Relaxed structures: Rb2K3Ba3

One point defect at a time was put into Rb2K3Ba3: Ba-on-K antisite (next to 3 Ba, 7 K and 4 Rb); Rb vacancy (14-fold site). The perfect cell has 32 atoms. Its lattice was held, and the atoms relaxed.

Rb2K3Ba3 (Pmma), relaxed in PBEsol (VASP):
{"group": "Pmma", "cell": {"a": 4.813, "b": 15.08, "c": 15.232}, "sites": [["Ba", "2e", 0.25, 0, 0.8875], ["Ba", "4k", 0.25, 0.2337, 0.1191], ["K", "2e", 0.25, 0, 0.363], ["K", "4k", 0.25, 0.2397, 0.6284], ["Rb", "2f", 0.25, 0.5, 0.3686], ["Rb", "2f", 0.25, 0.5, 0.8808]]}

A neutral Ba-on-K antisite (next to 3 Ba, 7 K and 4 Rb) in Rb2K3Ba3 (Pmma), 32-atom cell, relaxed in PBEsol (VASP):
32
Lattice="0 9.6263 0 0 0 -15.232 -15.0802 -4.8132 0" pbc="T T T"
Ba -3.577 0 -14.821
Ba -0.049 2.387 -14.848
Ba -3.555 4.813 -14.792
Ba -0.049 7.24 -14.848
Ba -11.253 -2.41 -11.837
Ba -11.253 2.41 -11.837
Rb -7.252 0 -11.675
Rb -7.274 4.813 -11.614
Ba -14.759 0 -11.448
Ba -14.704 4.813 -11.381
Ba -3.205 2.394 -11.182
Ba -3.205 7.232 -11.182
Ba -11.243 4.813 -8.164
K -11.203 0 -8.005
Rb -7.22 2.382 -7.869
Rb -7.22 7.245 -7.869
K -14.918 -2.363 -7.625
K -14.918 2.363 -7.625
K -3.38 0 -7.281
K -3.436 4.813 -7.286
K -11.929 -2.414 -4.097
K -11.929 2.414 -4.097
Rb -8.094 0 -3.958
Rb -8.124 4.813 -4.04
K -0.397 0 -3.451
K -4.097 2.409 -3.416
K -0.419 4.813 -3.389
K -4.097 7.217 -3.416
Ba -11.644 0 -0.184
Ba -11.641 4.813 -0.22
Rb -7.619 -2.423 -0.129
Rb -7.619 2.423 -0.129

A neutral Rb vacancy (14-fold site) in Rb2K3Ba3 (Pmma), 32-atom cell, relaxed in PBEsol (VASP):
{"group": "Cmm2", "cell": {"a": 9.626, "b": 30.16, "c": 15.232}, "sites": [["Ba", "4c", 0.25, 0.25, 0.7557], ["Ba", "4e", 0, 0.1353, 0.7462], ["Ba", "4e", 0, 0.2504, 0.9805], ["Ba", "4e", 0, 0.3685, 0.7525], ["Ba", "8f", 0.2454, 0.1321, 0.9893], ["K", "4c", 0.25, 0.25, 0.2307], ["K", "4e", 0, 0.1331, 0.2456], ["K", "4e", 0, 0.25, 0.5048], ["K", "4e", 0, 0.3709, 0.2405], ["K", "8f", 0.2483, 0.3702, 0.4969], ["Rb", "2a", 0, 0, 0.5269], ["Rb", "2b", 0, 0.5, 0.0126], ["Rb", "2b", 0, 0.5, 0.532], ["Rb", "4d", 0.2297, 0, 0.7959], ["Rb", "4d", 0.2348, 0, 0.2426]]}
